Relaxed structures: Ag7Cu2

One point defect at a time was put into Ag7Cu2: Cu-on-Ag antisite (site 2 of 4); Ag vacancy (site 3 of 4); Ag interstitial. The perfect cell has 36 atoms. Its lattice was held, and the atoms relaxed.

Ag7Cu2 (C2/m), relaxed in r2SCAN:
{"group": "C2/m", "cell": {"a": 4.105, "b": 4.105, "c": 17.23, "beta": 96.84}, "sites": [["Ag", "2a", 0, 0, 0], ["Ag", "4i", 0.0599, 0.5, 0.1199], ["Ag", "4i", 0.1603, 0.5, 0.3205], ["Ag", "4i", 0.2202, 0, 0.4403], ["Cu", "4i", 0.1101, 0, 0.2202]]}

Ag7Cu2 (C2/m), relaxed in PBEsol:
{"group": "C2/m", "cell": {"a": 4.056, "b": 4.056, "c": 17.088, "beta": 96.82}, "sites": [["Ag", "2a", 0, 0, 0], ["Ag", "4i", 0.0596, 0.5, 0.1193], ["Ag", "4i", 0.1608, 0.5, 0.3213], ["Ag", "4i", 0.2203, 0, 0.4406], ["Cu", "4i", 0.1102, 0, 0.2203]]}

A neutral Cu-on-Ag antisite (site 2 of 4) in Ag7Cu2 (C2/m), 36-atom cell, relaxed in r2SCAN:
36
Lattice="-5.8048 0 0 0 5.8048 0 1.4512 1.4512 -17.1069" pbc="T T T"
Ag -1.444 4.36 -17.096
Ag 1.444 4.361 -17.099
Ag -1.444 7.249 -17.099
Ag 1.444 7.249 -17.103
Ag -2.905 2.899 -15.043
Ag 0.004 2.899 -15.031
Ag -2.905 5.808 -15.031
Ag 0.004 5.808 -15.019
Cu -4.346 1.458 -13.28
Cu -1.458 1.458 -13.3
Cu -4.347 4.347 -13.3
Cu -1.458 4.347 -13.321
Ag -2.883 2.922 -11.561
Ag -0.02 2.922 -11.57
Ag -2.883 5.785 -11.57
Ag -0.019 5.786 -11.578
Ag -4.355 1.45 -9.569
Ag -1.45 1.448 -9.576
Ag -4.357 4.355 -9.576
Cu -1.45 4.354 -9.576
Ag -2.875 2.929 -7.591
Ag -0.028 2.929 -7.588
Ag -2.875 5.777 -7.588
Ag -0.027 5.778 -7.586
Ag -4.353 1.452 -5.577
Ag -1.452 1.452 -5.521
Ag -4.353 4.353 -5.521
Ag -1.451 4.354 -5.46
Cu -2.937 2.868 -3.791
Cu 0.034 2.868 -3.791
Cu -2.937 5.839 -3.791
Cu 0.034 5.839 -3.791
Ag -1.452 1.452 -2.061
Ag -4.353 4.353 -2.061
Ag -1.452 4.353 -2.102
Ag -4.353 1.452 -2.019

A neutral Cu-on-Ag antisite (site 2 of 4) in Ag7Cu2 (C2/m), 36-atom cell, relaxed in PBEsol:
36
Lattice="-5.7362 0 0 0 5.7362 0 1.4341 1.4341 -16.9675" pbc="T T T"
Ag -1.43 4.307 -16.958
Ag 1.43 4.307 -16.96
Ag -1.43 7.166 -16.96
Ag 1.43 7.166 -16.964
Ag -2.871 2.866 -14.929
Ag 0.003 2.866 -14.922
Ag -2.871 5.739 -14.922
Ag 0.003 5.739 -14.914
Cu -4.298 1.438 -13.176
Cu -1.438 1.438 -13.194
Cu -4.298 4.298 -13.194
Cu -1.438 4.298 -13.213
Ag -2.85 2.886 -11.461
Ag -0.018 2.886 -11.466
Ag -2.85 5.718 -11.466
Ag -0.018 5.718 -11.471
Ag -4.303 1.433 -9.489
Ag -1.433 1.432 -9.493
Ag -4.304 4.303 -9.493
Cu -1.434 4.303 -9.493
Ag -2.845 2.891 -7.527
Ag -0.023 2.891 -7.526
Ag -2.845 5.713 -7.526
Ag -0.023 5.713 -7.524
Ag -4.302 1.434 -5.527
Ag -1.434 1.435 -5.487
Ag -4.302 4.302 -5.487
Ag -1.434 4.302 -5.442
Cu -2.891 2.845 -3.759
Cu 0.023 2.845 -3.759
Cu -2.891 5.759 -3.759
Cu 0.023 5.759 -3.759
Ag -1.435 4.302 -2.059
Ag -4.302 1.434 -2.004
Ag -1.435 1.434 -2.032
Ag -4.302 4.302 -2.032

A neutral Ag vacancy (site 3 of 4) in Ag7Cu2 (C2/m), 36-atom cell, relaxed in r2SCAN:
35
Lattice="-5.8048 0 0 0 5.8048 0 1.4512 1.4512 -17.1069" pbc="T T T"
Ag 0.001 2.902 -15.067
Ag -2.903 5.805 -15.067
Ag 0 5.805 -15.114
Ag -2.902 2.903 -15.019
Cu -4.382 1.423 -13.332
Cu -1.423 1.425 -13.331
Cu -4.38 4.382 -13.331
Cu -1.424 4.381 -13.332
Ag -2.902 2.903 -11.626
Ag -0.001 2.903 -11.595
Ag -2.902 5.804 -11.595
Ag -0.001 5.804 -11.56
Ag -4.348 1.457 -9.537
Ag -1.455 1.455 -9.509
Ag -4.35 4.35 -9.509
Ag -1.456 4.349 -9.516
Ag -0.01 5.795 -7.451
Ag -2.892 2.913 -7.445
Ag -0.009 2.911 -7.449
Ag -2.894 5.796 -7.449
Ag -1.45 1.449 -5.486
Ag -4.356 4.355 -5.486
Ag -4.353 1.451 -5.335
Cu -2.752 3.052 -3.864
Cu -0.149 3.051 -3.86
Cu -2.754 5.656 -3.86
Cu -0.149 5.656 -3.859
Ag -4.354 1.451 -2.262
Ag -1.451 1.451 -2.131
Ag -4.354 4.353 -2.131
Ag -1.452 4.353 -1.965
Ag -5.779 0.025 -0.037
Ag -2.927 0.025 -0.034
Ag -5.78 2.877 -0.034
Ag -2.928 2.877 -0.035

A neutral Ag vacancy (site 3 of 4) in Ag7Cu2 (C2/m), 36-atom cell, relaxed in PBEsol:
35
Lattice="-5.7362 0 0 0 5.7362 0 1.4341 1.4341 -16.9675" pbc="T T T"
Ag 0.001 2.868 -14.957
Ag -2.868 5.737 -14.957
Ag 0 5.736 -14.989
Ag -2.868 2.869 -14.921
Cu -4.321 1.415 -13.223
Cu -1.416 1.417 -13.222
Cu -4.319 4.32 -13.222
Cu -1.416 4.32 -13.222
Ag -2.868 2.869 -11.507
Ag -0.001 2.868 -11.486
Ag -2.868 5.736 -11.486
Ag -0.001 5.736 -11.465
Ag -4.299 1.438 -9.451
Ag -1.437 1.437 -9.43
Ag -4.3 4.3 -9.43
Ag -1.437 4.299 -9.436
Ag -2.857 2.879 -7.393
Ag -0.01 2.878 -7.395
Ag -2.858 5.726 -7.395
Ag -0.011 5.726 -7.396
Ag -1.433 1.433 -5.453
Ag -4.303 4.303 -5.453
Ag -4.302 1.434 -5.329
Cu -2.741 2.996 -3.827
Cu -0.126 2.994 -3.824
Cu -2.742 5.61 -3.824
Cu -0.127 5.61 -3.824
Ag -4.303 1.434 -2.212
Ag -1.435 1.434 -2.098
Ag -4.302 4.302 -2.098
Ag -1.435 4.302 -1.961
Ag -5.716 0.02 -0.037
Ag -2.889 0.02 -0.035
Ag -5.716 2.847 -0.035
Ag -2.889 2.847 -0.036

A neutral Ag interstitial in Ag7Cu2 (C2/m), 36-atom cell, relaxed in r2SCAN:
37
Lattice="-5.8048 0 0 0 5.8048 0 1.4512 1.4512 -17.1069" pbc="T T T"
Ag -2.675 2.675 -15.524
Ag -0.089 5.894 -15.399
Ag 0.215 2.978 -15.113
Ag -2.975 5.591 -15.105
Cu -4.385 1.351 -13.339
Ag -1.431 1.434 -13.34
Cu -3.409 3.411 -13.343
Cu -1.347 4.385 -13.336
Cu 0.863 4.944 -13.332
Ag 0.211 2.977 -11.571
Ag -2.976 5.592 -11.571
Ag -0.09 5.902 -11.27
Ag -2.679 2.672 -11.161
Ag -4.292 1.36 -9.384
Ag -4.286 4.284 -9.432
Ag -1.359 4.292 -9.398
Ag -1.359 1.362 -9.255
Ag -2.839 2.849 -7.429
Ag 0.097 2.852 -7.409
Ag -2.841 5.697 -7.417
Ag 0.096 5.698 -7.401
Ag -4.267 1.371 -5.479
Ag -1.379 1.37 -5.498
Ag -4.267 4.276 -5.406
Ag -1.377 4.275 -5.425
Cu -2.82 2.774 -3.806
Cu 0.076 2.774 -3.829
Cu -2.818 5.774 -3.789
Cu 0.075 5.774 -3.811
Ag -4.292 4.259 -2.199
Ag -1.356 4.259 -2.204
Ag -4.29 1.386 -2.125
Ag -1.355 1.388 -2.134
Ag -2.813 5.694 -0.309
Ag -2.81 2.846 -0.181
Ag -5.744 5.702 -0.18
Ag -5.733 2.843 -0.146

A neutral Ag interstitial in Ag7Cu2 (C2/m), 36-atom cell, relaxed in PBEsol:
37
Lattice="-5.7362 0 0 0 5.7362 0 1.4341 1.4341 -16.9675" pbc="T T T"
Ag -2.644 2.643 -15.4
Ag -0.087 5.824 -15.268
Ag 0.208 2.942 -14.998
Ag -2.939 5.529 -14.992
Cu -4.349 1.333 -13.227
Ag -1.418 1.421 -13.229
Cu -3.356 3.359 -13.235
Cu -1.33 4.348 -13.223
Cu 0.863 4.875 -13.222
Ag 0.204 2.941 -11.463
Ag -2.94 5.531 -11.463
Ag -0.088 5.83 -11.18
Ag -2.651 2.644 -11.065
Ag -4.236 4.234 -9.354
Ag -4.242 1.343 -9.309
Ag -1.343 4.243 -9.321
Ag -1.342 1.345 -9.185
Ag -2.805 2.813 -7.375
Ag 0.095 2.816 -7.355
Ag -2.807 5.632 -7.362
Ag 0.095 5.633 -7.345
Ag -1.362 1.354 -5.46
Ag -4.216 1.355 -5.442
Ag -4.217 4.225 -5.378
Ag -1.361 4.224 -5.395
Cu -2.788 2.747 -3.777
Cu 0.077 2.747 -3.798
Cu -2.785 5.699 -3.76
Cu 0.076 5.699 -3.782
Ag -4.241 4.209 -2.166
Ag -1.34 4.208 -2.174
Ag -4.238 1.369 -2.101
Ag -1.339 1.372 -2.112
Ag -2.777 5.628 -0.301
Ag -2.775 2.812 -0.176
Ag -5.677 5.635 -0.175
Ag -5.666 2.808 -0.142
